Relaxed structures: Mg7ZnO8

In Mg7ZnO8, every O atom was replaced by S or Se. Each began in the structure of Mg7ZnO8, and the atoms and the lattice relaxed within its symmetry.

Mg7ZnO8 (Cmmm), relaxed in PBEsol (VASP):
{"group": "Cmmm", "cell": {"a": 5.964, "b": 8.438, "c": 5.964}, "sites": [["Mg", "2a", 0, 0, 0], ["Mg", "2c", 0, 0.5, 0.5], ["Mg", "2d", 0, 0, 0.5], ["Mg", "8m", 0.25, 0.25, 0.2498], ["O", "4i", 0, 0.2464, 0], ["O", "4j", 0, 0.2507, 0.5], ["O", "8o", 0.2473, 0, 0.2529], ["Zn", "2b", 0, 0.5, 0]]}

Mg7ZnO8 (Cmmm), relaxed in PBE+U (our DFT code):
{"group": "Cmmm", "cell": {"a": 6.03, "b": 8.532, "c": 6.03}, "sites": [["Mg", "2a", 0, 0, 0], ["Mg", "2c", 0, 0.5, 0.5], ["Mg", "2d", 0, 0, 0.5], ["Mg", "8m", 0.25, 0.25, 0.2499], ["O", "4i", 0, 0.2461, 0], ["O", "4j", 0, 0.2508, 0.5], ["O", "8o", 0.2471, 0, 0.2532], ["Zn", "2b", 0, 0.5, 0]]}

Mg7ZnS8 (Cmmm), relaxed in PBEsol (VASP):
{"group": "Cmmm", "cell": {"a": 7.299, "b": 10.314, "c": 7.301}, "sites": [["Mg", "2a", 0, 0, 0], ["Mg", "2c", 0, 0.5, 0.5], ["Mg", "2d", 0, 0, 0.5], ["Mg", "8m", 0.25, 0.25, 0.249], ["S", "4i", 0, 0.2542, 0], ["S", "4j", 0, 0.2492, 0.5], ["S", "8o", 0.2476, 0.5, 0.2467], ["Zn", "2b", 0, 0.5, 0]]}

Mg7ZnSe8 (Cmmm), relaxed in PBE+U (our DFT code):
{"group": "Cmmm", "cell": {"a": 7.771, "b": 10.978, "c": 7.776}, "sites": [["Mg", "2a", 0, 0, 0], ["Mg", "2c", 0, 0.5, 0.5], ["Mg", "2d", 0, 0, 0.5], ["Mg", "8m", 0.25, 0.25, 0.2492], ["Se", "4i", 0, 0.2541, 0], ["Se", "4j", 0, 0.2494, 0.5], ["Se", "8o", 0.2482, 0.5, 0.2472], ["Zn", "2b", 0, 0.5, 0]]}

Mg7ZnSe8 (Cmmm), relaxed in r2SCAN (our DFT code):
{"group": "Cmmm", "cell": {"a": 7.716, "b": 10.901, "c": 7.719}, "sites": [["Mg", "2a", 0, 0, 0], ["Mg", "2c", 0, 0.5, 0.5], ["Mg", "2d", 0, 0, 0.5], ["Mg", "8m", 0.25, 0.25, 0.2491], ["Se", "4i", 0, 0.2544, 0], ["Se", "4j", 0, 0.2493, 0.5], ["Se", "8o", 0.2478, 0.5, 0.2468], ["Zn", "2b", 0, 0.5, 0]]}
